Relaxed structures: ZrSnS3Te

In ZrSnS3Te, one Sn atom in 6 (next to 6 S) was replaced by Al or Bi. All runs used one cell of 36 atoms, in which the atoms and the lattice relaxed.

ZrSnS3Te (P3m1), relaxed in PBE+D3(BJ) (VASP):
{"group": "P3m1", "cell": {"a": 3.719, "c": 24.144}, "sites": [["S", "1a", 0, 0, 0.0019], ["S", "1a", 0, 0, 0.499], ["S", "1b", "1/3", "2/3", 0.3809], ["S", "1b", "1/3", "2/3", 0.8804], ["S", "1c", "2/3", "1/3", 0.1191], ["S", "1c", "2/3", "1/3", 0.6178], ["Sn", "1b", "1/3", "2/3", 0.6783], ["Sn", "1c", "2/3", "1/3", 0.9416], ["Te", "1a", 0, 0, 0.2557], ["Te", "1a", 0, 0, 0.7608], ["Zr", "1b", "1/3", "2/3", 0.1744], ["Zr", "1c", "2/3", "1/3", 0.4402]]}

Al substituting for Sn (next to 6 S) in ZrSnS3Te (P3m1), 1 in 6, relaxed in PBE+D3(BJ) (VASP):
{"group": "P31m", "cell": {"a": 6.39, "c": 23.904}, "sites": [["Al", "1a", 0, 0, 0.0603], ["S", "1a", 0, 0, 0.3792], ["S", "1a", 0, 0, 0.885], ["S", "2b", "1/3", "2/3", 0.3795], ["S", "2b", "1/3", "2/3", 0.8853], ["S", "3c", 0, 0.3171, 0.0023], ["S", "3c", 0, 0.3333, 0.4991], ["S", "3c", 0, 0.6666, 0.6195], ["S", "3c", 0, 0.681, 0.1193], ["Sn", "2b", "1/3", "2/3", 0.0595], ["Sn", "3c", 0, 0.6663, 0.3177], ["Te", "3c", 0, 0.3333, 0.2333], ["Te", "3c", 0, 0.3333, 0.746], ["Zr", "1a", 0, 0, 0.559], ["Zr", "2b", "1/3", "2/3", 0.559], ["Zr", "3c", 0, 0.6665, 0.8293]]}

Bi substituting for Sn (next to 6 S) in ZrSnS3Te (P3m1), 1 in 6, relaxed in PBE+D3(BJ) (VASP):
{"group": "P31m", "cell": {"a": 6.483, "c": 23.983}, "sites": [["Bi", "1a", 0, 0, 0.0581], ["S", "1a", 0, 0, 0.3825], ["S", "1a", 0, 0, 0.8812], ["S", "2b", "1/3", "2/3", 0.3812], ["S", "2b", "1/3", "2/3", 0.8806], ["S", "3c", 0, 0.3336, 0.5002], ["S", "3c", 0, 0.3625, 0.9975], ["S", "3c", 0, 0.6449, 0.124], ["S", "3c", 0, 0.6669, 0.6179], ["Sn", "2b", "1/3", "2/3", 0.0604], ["Sn", "3c", 0, 0.6684, 0.3208], ["Te", "3c", 0, 0.3325, 0.2381], ["Te", "3c", 0, 0.3333, 0.7444], ["Zr", "1a", 0, 0, 0.5586], ["Zr", "2b", "1/3", "2/3", 0.5588], ["Zr", "3c", 0, 0.6667, 0.8264]]}
